Relaxed structures: MgZnO2

The amount of N in MgZnO2 was varied, by putting it in place of one O atom (next to 1 Mg and 3 Zn) in cells of 72, 36 and 24 atoms. In each cell the atoms and the lattice relaxed.

N substituting for O (next to 1 Mg and 3 Zn) in MgZnO2 (P3m1), 2.78% N, spin-polarized, relaxed in r2SCAN:
{"group": "R3m", "cell": {"a": 9.807, "c": 30.674}, "sites": [["Mg", "3a", 0, 0, 0.0864], ["Mg", "3a", 0, 0, 0.2511], ["Mg", "3a", 0, 0, 0.4177], ["Mg", "3a", 0, 0, 0.584], ["Mg", "3a", 0, 0, 0.7511], ["Mg", "3a", 0, 0, 0.9184], ["Mg", "18c", 0.0001, 0.3336, 0.9179], ["Mg", "18c", 0.0006, 0.3334, 0.4176], ["N", "3a", 0, 0, 0.0161], ["O", "3a", 0, 0, 0.1861], ["O", "3a", 0, 0, 0.353], ["O", "3a", 0, 0, 0.5194], ["O", "3a", 0, 0, 0.6865], ["O", "3a", 0, 0, 0.8536], ["O", "9b", 0.2217, 0.4434, 0.6024], ["O", "9b", 0.2217, 0.1109, 0.6019], ["O", "9b", 0.2219, 0.111, 0.7692], ["O", "9b", 0.2221, 0.4442, 0.1022], ["O", "9b", 0.2221, 0.111, 0.2688], ["O", "9b", 0.2221, 0.4442, 0.7689], ["O", "18c", 0, 0.3334, 0.1865], ["O", "18c", 0.0021, 0.3338, 0.353], ["Zn", "9b", 0.2214, 0.1107, 0.6665], ["Zn", "9b", 0.2217, 0.4435, 0.8338], ["Zn", "9b", 0.2219, 0.1109, 0.8336], ["Zn", "9b", 0.222, 0.444, 0.0002], ["Zn", "9b", 0.2221, 0.4443, 0.1667], ["Zn", "9b", 0.2221, 0.4443, 0.6674]]}

N substituting for O (next to 1 Mg and 3 Zn) in MgZnO2 (P3m1), 2.78% N, spin-polarized, relaxed in PBEsol:
{"group": "R3m", "cell": {"a": 9.816, "c": 30.65}, "sites": [["Mg", "3a", 0, 0, 0.0857], ["Mg", "3a", 0, 0, 0.2514], ["Mg", "3a", 0, 0, 0.4178], ["Mg", "3a", 0, 0, 0.5841], ["Mg", "3a", 0, 0, 0.7512], ["Mg", "3a", 0, 0, 0.9188], ["Mg", "18c", 0.0002, 0.3339, 0.9181], ["Mg", "18c", 0.0004, 0.3336, 0.4176], ["N", "3a", 0, 0, 0.0165], ["O", "3a", 0, 0, 0.1862], ["O", "3a", 0, 0, 0.3528], ["O", "3a", 0, 0, 0.5191], ["O", "3a", 0, 0, 0.6863], ["O", "3a", 0, 0, 0.8536], ["O", "9b", 0.2215, 0.4431, 0.6024], ["O", "9b", 0.2216, 0.1108, 0.602], ["O", "9b", 0.222, 0.111, 0.7692], ["O", "9b", 0.222, 0.4441, 0.1021], ["O", "9b", 0.2221, 0.4441, 0.7692], ["O", "9b", 0.2222, 0.1111, 0.269], ["O", "18c", 0, 0.3333, 0.5197], ["O", "18c", 0.0019, 0.3341, 0.3527], ["Zn", "9b", 0.2196, 0.1098, 0.0007], ["Zn", "9b", 0.2213, 0.1107, 0.6665], ["Zn", "9b", 0.2218, 0.1109, 0.8336], ["Zn", "9b", 0.2219, 0.4438, 0.0003], ["Zn", "9b", 0.2219, 0.4438, 0.8337], ["Zn", "9b", 0.2221, 0.4441, 0.1666]]}

N substituting for O (next to 1 Mg and 3 Zn) in MgZnO2 (P3m1), 5.56% N, spin-polarized, relaxed in r2SCAN:
{"group": "R3m", "cell": {"a": 9.83, "c": 15.29}, "sites": [["Mg", "3a", 0, 0, 0.1636], ["Mg", "3a", 0, 0, 0.4993], ["Mg", "3a", 0, 0, 0.8255], ["Mg", "18c", 0, 0.3338, 0.831], ["N", "3a", 0, 0, 0.967], ["O", "3a", 0, 0, 0.2936], ["O", "3a", 0, 0, 0.6294], ["O", "9b", 0.1105, 0.5553, 0.4622], ["O", "9b", 0.1106, 0.5553, 0.795], ["O", "9b", 0.1109, 0.2217, 0.4634], ["O", "18c", 0.0009, 0.3358, 0.9608], ["Zn", "9b", 0.109, 0.5545, 0.3319], ["Zn", "9b", 0.1105, 0.221, 0.3337], ["Zn", "9b", 0.1109, 0.2219, 0.9981]]}

N substituting for O (next to 1 Mg and 3 Zn) in MgZnO2 (P3m1), 5.56% N, spin-polarized, relaxed in PBEsol:
{"group": "R3m", "cell": {"a": 9.841, "c": 15.263}, "sites": [["Mg", "3a", 0, 0, 0.163], ["Mg", "3a", 0, 0, 0.4989], ["Mg", "3a", 0, 0, 0.8265], ["Mg", "18c", 0, 0.3332, 0.4975], ["N", "3a", 0, 0, 0.9669], ["O", "3a", 0, 0, 0.2937], ["O", "3a", 0, 0, 0.6295], ["O", "9b", 0.1103, 0.5551, 0.795], ["O", "9b", 0.1105, 0.5553, 0.4619], ["O", "9b", 0.1109, 0.2217, 0.4633], ["O", "18c", 0.0011, 0.3322, 0.2946], ["Zn", "9b", 0.1091, 0.5546, 0.3318], ["Zn", "9b", 0.1098, 0.2196, 0.998], ["Zn", "9b", 0.1105, 0.2211, 0.3335]]}

N substituting for O (next to 1 Mg and 3 Zn) in MgZnO2 (P3m1), 8.33% N, spin-polarized, relaxed in r2SCAN:
{"group": "P31m", "cell": {"a": 5.689, "c": 10.158}, "sites": [["Mg", "1a", 0, 0, 0.2595], ["Mg", "1a", 0, 0, 0.7541], ["Mg", "2b", "1/3", "2/3", 0.2522], ["Mg", "2b", "1/3", "2/3", 0.7556], ["N", "1a", 0, 0, 0.0478], ["O", "1a", 0, 0, 0.5577], ["O", "2b", "1/3", "2/3", 0.0574], ["O", "2b", "1/3", "2/3", 0.5595], ["O", "3c", 0, 0.3337, 0.3067], ["O", "3c", 0, 0.3337, 0.8054], ["Zn", "3c", 0, 0.3326, 0.0023], ["Zn", "3c", 0, 0.3347, 0.5023]]}

N substituting for O (next to 1 Mg and 3 Zn) in MgZnO2 (P3m1), 8.33% N, spin-polarized, relaxed in PBEsol:
{"group": "P31m", "cell": {"a": 5.666, "c": 10.227}, "sites": [["Mg", "1a", 0, 0, 0.2443], ["Mg", "1a", 0, 0, 0.7427], ["Mg", "2b", "1/3", "2/3", 0.2461], ["Mg", "2b", "1/3", "2/3", 0.7475], ["N", "1a", 0, 0, 0.9467], ["O", "1a", 0, 0, 0.4404], ["O", "2b", "1/3", "2/3", 0.4407], ["O", "2b", "1/3", "2/3", 0.9442], ["O", "3c", 0, 0.3349, 0.692], ["O", "3c", 0, 0.3354, 0.1937], ["Zn", "3c", 0, 0.3266, 0.9991], ["Zn", "3c", 0, 0.3338, 0.4987]]}
